Ru2Rh3NiAl6 (Pmmm)

Ru2Rh3NiAl6 was derived from Ru2Rh3CoAl6 (Pmmm; itself made from RuAl by substitution) by replacing Co by Ni.

Method
Our DFT code relaxed the cell in PBE, with our DFT code's soft PAW datasets, plane waves to 420 eV, Gaussian smearing of 0.1 eV. A copy was also relaxed with the machine-learned potential MACE-MPA-0, r2SCAN (our DFT code) and PBEsol (VASP).

Computing times, on virtual CPUs of a shared Intel Xeon (Granite Rapids) server
Method | k-points | One run
PBE (our DFT code) | 10×8×3 | 1.8 min on 1 CPU
PBEsol (VASP) | 10×8×3 | not given
r2SCAN (our DFT code) | 10×8×3 | 99 s on 1 CPU
MACE-MPA-0 | n/a | under 1 s on 1 CPU
One run is the wall time to compute the 12-atom cell from scratch, at fixed geometry with those k-points, plus any analysis of its bands, orbitals and charges, which differs between methods.

The density of states is a broadened average over interpolated bands, and can be 20% or more from the value at the Fermi level itself. The properties listed below are for a state with no moment on Ni.

Structure
The crystal is orthorhombic, Pmmm (No. 47), with a = 3.032 Å, b = 4.187 Å, c = 12.585 Å. Its sites are Al 1a (0, 0, 0), 2r (0, 1/2, 0.1670), 2q (0, 0, 0.3332), 1g (0, 1/2, 1/2); Ni 1f (1/2, 1/2, 0); Ru 2t (1/2, 1/2, 0.3303); Rh 2s (1/2, 0, 0.1585), 1d (1/2, 0, 1/2).

Stability
At 0 K, PBE finds no imaginary vibration at the zone centre.

Properties
Property | PBE | MACE-MPA-0 | r2SCAN | PBEsol
Formation energy (eV/atom) | −0.890 | −0.904 | −0.969 | n/a
Volume per atom (Å³) | 13.31 | 13.31 | 13.00 | 12.95
Bulk modulus (GPa) | n/a | 195 | n/a | n/a
Density of states within 0.4 eV of E_F (states/eV per atom) | 0.32 | n/a | 0.28 | 0.32
Highest phonon at Γ (cm⁻¹) | 379 | 363 | n/a | n/a

It has no band gap in PBE.